Relaxed structures: YP

The amount of Zr in YP was varied, by putting it in place of one Y atom in cells of 32, 16 and 8 atoms. In each cell the atoms and the lattice relaxed.

Zr substituting for Y in YP (Fm-3m), 6.25% Zr, relaxed in r2SCAN (VASP):
{"group": "Im-3m", "cell": {"a": 11.304}, "sites": [["P", "8c", 0.25, 0.25, 0.25], ["P", "12d", 0, 0.25, 0.5], ["P", "12e", 0, 0, 0.2421], ["Y", "6b", 0, 0, 0.5], ["Y", "24h", 0, 0.2497, 0.2497], ["Zr", "2a", 0, 0, 0]]}

Zr substituting for Y in YP (Fm-3m), 6.25% Zr, relaxed in PBEsol (GPAW):
{"group": "Im-3m", "cell": {"a": 11.148}, "sites": [["P", "8c", 0.25, 0.25, 0.25], ["P", "12d", 0, 0.25, 0.5], ["P", "12e", 0, 0, 0.2426], ["Y", "6b", 0, 0, 0.5], ["Y", "24h", 0, 0.2497, 0.2497], ["Zr", "2a", 0, 0, 0]]}

Zr substituting for Y in YP (Fm-3m), 12.5% Zr, relaxed in r2SCAN (VASP):
{"group": "Fm-3m", "cell": {"a": 11.242}, "sites": [["P", "8c", 0.25, 0.25, 0.25], ["P", "24e", 0, 0, 0.2563], ["Y", "4a", 0, 0, 0], ["Y", "24d", 0, 0.25, 0.25], ["Zr", "4b", 0, 0, 0.5]]}

Zr substituting for Y in YP (Fm-3m), 12.5% Zr, relaxed in PBEsol (GPAW):
{"group": "Fm-3m", "cell": {"a": 11.09}, "sites": [["P", "8c", 0.25, 0.25, 0.25], ["P", "24e", 0, 0, 0.2562], ["Y", "4a", 0, 0, 0], ["Y", "24d", 0, 0.25, 0.25], ["Zr", "4b", 0, 0, 0.5]]}

Zr substituting for Y in YP (Fm-3m), 25% Zr, relaxed in r2SCAN (VASP):
{"group": "Pm-3m", "cell": {"a": 5.567}, "sites": [["P", "1a", 0, 0, 0], ["P", "3c", 0, 0.5, 0.5], ["Y", "3d", 0, 0, 0.5], ["Zr", "1b", 0.5, 0.5, 0.5]]}

Zr substituting for Y in YP (Fm-3m), 25% Zr, relaxed in PBEsol (GPAW):
{"group": "Pm-3m", "cell": {"a": 5.493}, "sites": [["P", "1a", 0, 0, 0], ["P", "3c", 0, 0.5, 0.5], ["Y", "3d", 0, 0, 0.5], ["Zr", "1b", 0.5, 0.5, 0.5]]}

Zr substituting for Y in YP (Fm-3m), 25% Zr, relaxed in PBE (Quantum ESPRESSO):
{"group": "Pm-3m", "cell": {"a": 5.557}, "sites": [["P", "1a", 0, 0, 0], ["P", "3c", 0, 0.5, 0.5], ["Y", "3d", 0, 0, 0.5], ["Zr", "1b", 0.5, 0.5, 0.5]]}

Zr substituting for Y in YP (Fm-3m), 25% Zr, relaxed in SCAN (GPAW):
{"group": "Pm-3m", "cell": {"a": 5.557}, "sites": [["P", "1a", 0, 0, 0], ["P", "3c", 0, 0.5, 0.5], ["Y", "3d", 0, 0, 0.5], ["Zr", "1b", 0.5, 0.5, 0.5]]}
